Relaxed structures: Mg3Sb2

One point defect at a time was put into strained Mg3Sb2: Sb vacancy; Cu interstitial. The perfect cell has 45 atoms. Its lattice was held, and the atoms relaxed.

Mg3Sb2 (P-3m1), under -1.5% of biaxial strain in the (0001) plane, relaxed in PBEsol:
{"group": "P-3m1", "cell": {"a": 4.484, "c": 7.238}, "sites": [["Mg", "1a", 0, 0, 0], ["Mg", "2d", "1/3", "2/3", 0.6302], ["Sb", "2d", "1/3", "2/3", 0.2235]]}

A neutral Sb vacancy in Mg3Sb2 (P-3m1), under -1.5% of biaxial strain in the (0001) plane, 45-atom cell, relaxed in PBEsol:
{"group": "R3m", "cell": {"a": 13.451, "c": 21.713}, "sites": [["Mg", "3a", 0, 0, 0.0061], ["Mg", "3a", 0, 0, 0.3178], ["Mg", "3a", 0, 0, 0.653], ["Mg", "9b", 0.0874, 0.1747, 0.9003], ["Mg", "9b", 0.1065, 0.5532, 0.8968], ["Mg", "9b", 0.1107, 0.5553, 0.2339], ["Mg", "9b", 0.215, 0.43, 0.4374], ["Mg", "9b", 0.22, 0.11, 0.445], ["Mg", "9b", 0.2216, 0.4431, 0.7808], ["Mg", "18c", 0.0012, 0.3292, 0.9871], ["Sb", "3a", 0, 0, 0.1863], ["Sb", "3a", 0, 0, 0.5174], ["Sb", "9b", 0.108, 0.554, 0.7085], ["Sb", "9b", 0.1097, 0.2194, 0.705], ["Sb", "9b", 0.1105, 0.221, 0.3656], ["Sb", "18c", 0.002, 0.323, 0.8541]]}

A neutral Cu interstitial in Mg3Sb2 (P-3m1), under -1.5% of biaxial strain in the (0001) plane, 45-atom cell, relaxed in PBEsol:
{"group": "R3m", "cell": {"a": 13.451, "c": 21.713}, "sites": [["Cu", "3a", 0, 0, 0.8948], ["Mg", "3a", 0, 0, 0.0164], ["Mg", "3a", 0, 0, 0.3348], ["Mg", "3a", 0, 0, 0.6652], ["Mg", "9b", 0.1024, 0.5512, 0.5402], ["Mg", "9b", 0.1079, 0.554, 0.2081], ["Mg", "9b", 0.1085, 0.5543, 0.8766], ["Mg", "9b", 0.2161, 0.1081, 0.7884], ["Mg", "9b", 0.2186, 0.1093, 0.4565], ["Mg", "9b", 0.2204, 0.1102, 0.1231], ["Mg", "18c", 0.003, 0.3358, 0.9991], ["Sb", "9b", 0.1074, 0.5537, 0.4044], ["Sb", "9b", 0.1078, 0.5539, 0.7416], ["Sb", "9b", 0.1083, 0.5542, 0.0738], ["Sb", "9b", 0.2185, 0.1093, 0.9257], ["Sb", "9b", 0.2192, 0.1096, 0.259], ["Sb", "9b", 0.2199, 0.11, 0.5914]]}
